Crystal record: Sr2SnNbO6 (Pmm2)

Sr2SnNbO6 was derived from Sr2ZrTiO6 (Pmm2; itself made from PbTiO3 by substitution) by replacing Zr by Sn, then replacing Ti by Nb.

How was it computed?
The geometry is from PBEsol (VASP, 520 eV cutoff) under symmetry constraints.

Computing times, on virtual CPUs of a shared server
Method | k-points | One run
PBEsol (VASP) | 8×4×8 | 3.5 min on 2 CPUs
One run is the wall time to compute the 10-atom cell from scratch, at fixed geometry with those k-points, plus any analysis of its bands, orbitals and charges, which differs between methods.

A machine-learned potential finds that this structure, once disturbed, distorts and gains at least 33 meV per atom. The density of states is a broadened average over interpolated bands, and can be 20% or more from the value at the Fermi level itself.

Where are the atoms?
data_Sr2SnNbO6
_symmetry_space_group_name_H-M 'Pmm2'
_symmetry_Int_Tables_number 25
_cell_length_a 4.058
_cell_length_b 8.132
_cell_length_c 4.064
_cell_angle_alpha 90
_cell_angle_beta 90
_cell_angle_gamma 90
loop_
_atom_site_label
_atom_site_fract_x
_atom_site_fract_y
_atom_site_fract_z
O1 0.5 0.2559 0.4891
O2 0 0 0.4658
O3 0.5 0 0.9635
O4 0 0.5 0.4529
O5 0.5 0.5 0.9612
Nb1 0.5 0.5 0.4513
Sr1 0 0.2505 0.9427
Sn1 0.5 0 0.4613

What does the calculation predict?
Property | PBEsol
Formation energy (eV/atom) | −2.610
Volume per atom (Å³) | 13.41
Density of states at E_F (states/eV per atom) | 0.27

It has no band gap in PBEsol, and the states at the Fermi level are mainly Nb d.

What is known of its stability?
The machine-learned potential SevenNet-0 relaxes the crystal into a higher symmetry, or very nearly so.